Relaxed structures: Pb3Zr2TiO9

In Pb3Zr2TiO9, one Zr atom in 4 was replaced by Sb or Ta. All runs used one cell of 30 atoms, in which the atoms and the lattice relaxed.

Pb3Zr2TiO9 (Amm2), relaxed in HSE06:
{"group": "Amm2", "cell": {"a": 12.059, "b": 5.825, "c": 6.004}, "sites": [["O", "2b", 0.5, 0, 0.5566], ["O", "4c", 0.1555, 0, 0.5604], ["O", "4d", 0, 0.2479, 0.3052], ["O", "8f", 0.329, 0.2355, 0.7949], ["Pb", "2b", 0.5, 0, 0.9473], ["Pb", "4c", 0.1581, 0, 0.9507], ["Ti", "2a", 0, 0, 0.4856], ["Zr", "4c", 0.3284, 0, 0.5096]]}

Sb substituting for Zr in Pb3Zr2TiO9 (Amm2), 1 in 4, relaxed in r2SCAN:
30
Lattice="0 5.8528 0 0.0291 0 -5.9525 -12.1539 0 0.0595" pbc="T T T"
Zr -8.104 2.926 -5.89
Zr -3.941 2.926 -5.869
O -10.241 2.926 -5.577
O -6.064 2.926 -5.647
O -1.88 2.926 -5.587
O -4.09 1.532 -4.207
O -0.016 1.466 -4.167
O -4.09 4.321 -4.207
O -0.016 4.387 -4.167
O -8.161 1.606 -4.132
O -8.161 4.246 -4.132
Pb -10.062 2.926 -3.198
Pb -5.995 2.926 -3.242
Pb -1.728 2.926 -3.22
Ti 0.016 0 -3.062
Zr -3.967 0 -2.907
Sb -8.127 0 -2.843
O -10.289 0 -2.552
O -6.098 0 -2.585
O -1.908 0 -2.634
O -8.243 1.363 -1.206
O -4.06 1.368 -1.203
O -0.046 1.469 -1.177
O -0.046 4.384 -1.177
O -8.243 4.49 -1.206
O -4.06 4.485 -1.203
Pb -1.795 0 -0.255
Pb -10.169 0 -0.21
Pb -5.844 0 -0.196
Ti -12.138 2.926 -0.009

Sb substituting for Zr in Pb3Zr2TiO9 (Amm2), 1 in 4, relaxed in PBEsol:
30
Lattice="0 5.8273 0 0.0265 0 -5.9291 -12.0961 0 0.0541" pbc="T T T"
Zr -8.075 2.914 -5.867
Zr -3.927 2.914 -5.848
O -10.194 2.914 -5.563
O -6.032 2.914 -5.642
O -1.871 2.914 -5.568
O -4.06 1.53 -4.194
O -0.009 1.461 -4.163
O -4.06 4.297 -4.194
O -0.009 4.366 -4.163
O -8.109 1.615 -4.117
O -8.109 4.212 -4.117
Pb -10.046 2.914 -3.181
Pb -5.99 2.914 -3.228
Pb -1.747 2.914 -3.2
Ti 0.009 0 -3.054
Zr -3.949 0 -2.897
Sb -8.095 0 -2.832
O -6.052 0 -2.566
O -1.896 0 -2.636
O -10.243 0 -2.546
O -8.199 1.353 -1.193
O -4.012 1.357 -1.2
O -0.044 1.461 -1.187
O -0.044 4.367 -1.187
O -8.199 4.474 -1.193
O -4.012 4.47 -1.2
Pb -10.15 0 -0.199
Pb -5.828 0 -0.186
Pb -1.819 0 -0.249
Ti -12.086 2.914 -0.02

Sb substituting for Zr in Pb3Zr2TiO9 (Amm2), 1 in 4, relaxed in HSE06:
30
Lattice="0 5.8427 0 0.0357 0 -5.9598 -12.1419 0 0.0729" pbc="T T T"
Zr -8.091 2.921 -5.881
Zr -3.93 2.921 -5.868
O -10.231 2.921 -5.57
O -6.054 2.921 -5.639
O -1.878 2.921 -5.589
O -4.086 1.527 -4.204
O -0.027 1.453 -4.166
O -4.086 4.316 -4.204
O -0.027 4.39 -4.166
O -8.16 1.597 -4.131
O -8.16 4.245 -4.131
Pb -5.956 2.921 -3.257
Pb -10.022 2.921 -3.206
Pb -1.713 2.921 -3.233
Ti 0.016 0 -3.074
Zr -3.955 0 -2.9
Sb -8.109 0 -2.834
O -6.084 0 -2.582
O -1.904 0 -2.629
O -10.295 0 -2.544
O -8.24 1.366 -1.192
O -4.061 1.371 -1.199
O -0.055 1.477 -1.166
O -0.055 4.366 -1.166
O -8.24 4.476 -1.192
O -4.061 4.472 -1.199
Pb -1.77 0 -0.262
Pb -10.135 0 -0.219
Pb -5.819 0 -0.204
Ti -12.128 2.921 0.004

Ta substituting for Zr in Pb3Zr2TiO9 (Amm2), 1 in 4, relaxed in r2SCAN:
30
Lattice="0 5.7405 0 0.03 0 -5.7527 -12.4989 0 0.0588" pbc="T T T"
Pb -5.89 0 -5.67
Pb -1.491 0 -5.655
Ti -12.385 2.87 -5.604
Zr -8.286 2.87 -5.629
Zr -3.974 2.87 -5.628
O -10.524 2.87 -5.455
O -6.316 2.87 -5.463
O -1.984 2.87 -5.548
O -8.567 1.416 -4.073
O -4.358 1.446 -4.131
O -0.039 1.435 -4.149
O -8.567 4.324 -4.073
O -4.358 4.294 -4.131
O -0.039 4.305 -4.149
Pb -10.338 2.87 -2.966
Pb -5.941 2.87 -2.91
Pb -1.52 2.87 -2.845
Ti -12.375 0 -2.693
Ta -8.305 0 -2.734
O -6.437 0 -2.716
Zr -3.945 0 -2.722
O -1.981 0 -2.69
O -10.513 0 -2.602
O -8.552 1.369 -1.278
O -4.396 1.404 -1.258
O -0.047 1.432 -1.274
O -4.396 4.337 -1.258
O -0.047 4.309 -1.274
O -8.552 4.372 -1.278
Pb -10.326 0 -0.055

Ta substituting for Zr in Pb3Zr2TiO9 (Amm2), 1 in 4, relaxed in PBEsol:
30
Lattice="0 5.7101 0 0.0196 0 -5.7222 -12.4233 0 0.0362" pbc="T T T"
Pb -5.89 0 -5.623
Pb -1.522 0 -5.622
Ti -12.319 2.855 -5.604
Zr -8.245 2.855 -5.602
Zr -3.968 2.855 -5.604
O -10.468 2.855 -5.457
O -6.274 2.855 -5.454
O -1.968 2.855 -5.531
O -8.524 1.405 -4.079
O -4.334 1.435 -4.124
O -0.032 1.423 -4.137
O -8.524 4.305 -4.079
O -4.334 4.275 -4.124
O -0.032 4.287 -4.137
Pb -10.296 2.855 -2.927
Pb -5.921 2.855 -2.868
Pb -1.543 2.855 -2.827
Ti -12.298 0 -2.706
Ta -8.256 0 -2.727
O -6.38 0 -2.727
Zr -3.933 0 -2.714
O -1.962 0 -2.684
O -10.446 0 -2.618
O -8.499 1.37 -1.292
O -4.38 1.404 -1.271
O -0.037 1.428 -1.278
O -8.499 4.34 -1.292
O -4.38 4.306 -1.271
O -0.037 4.282 -1.278
Pb -10.277 0 -0.021
